Relaxed structures: SnSi7

One point defect at a time was put into SnSi7: Si vacancy (next to 3 Si and 1 Sn); Sn vacancy. The perfect cell has 32 atoms. Its lattice was held, and the atoms relaxed.

A neutral Si vacancy (next to 3 Si and 1 Sn) in SnSi7 (P-43m), 32-atom cell, relaxed in PBE (VASP):
{"group": "R3m", "cell": {"a": 15.872, "c": 9.72}, "sites": [["Si", "9b", 0.0026, 0.5013, 0.2604], ["Si", "9b", 0.0801, 0.1602, 0.9255], ["Si", "9b", 0.0807, 0.1613, 0.6696], ["Si", "9b", 0.1555, 0.0777, 0.5669], ["Si", "9b", 0.1671, 0.0835, 0.3145], ["Si", "18c", 0.086, 0.4094, 0.9069], ["Si", "18c", 0.0864, 0.4184, 0.6629], ["Sn", "3a", 0, 0, 0.1278], ["Sn", "9b", 0.1668, 0.3337, 0.327]]}

A neutral Sn vacancy in SnSi7 (P-43m), 32-atom cell, spin-polarized, relaxed in PBE (VASP):
{"group": "I-43m", "cell": {"a": 11.223}, "sites": [["Si", "8c", 0.1174, 0.1174, 0.8826], ["Si", "24g", 0.001, 0.2456, 0.2456], ["Si", "24g", 0.1312, 0.3668, 0.6332], ["Sn", "6b", 0, 0, 0.5]]}
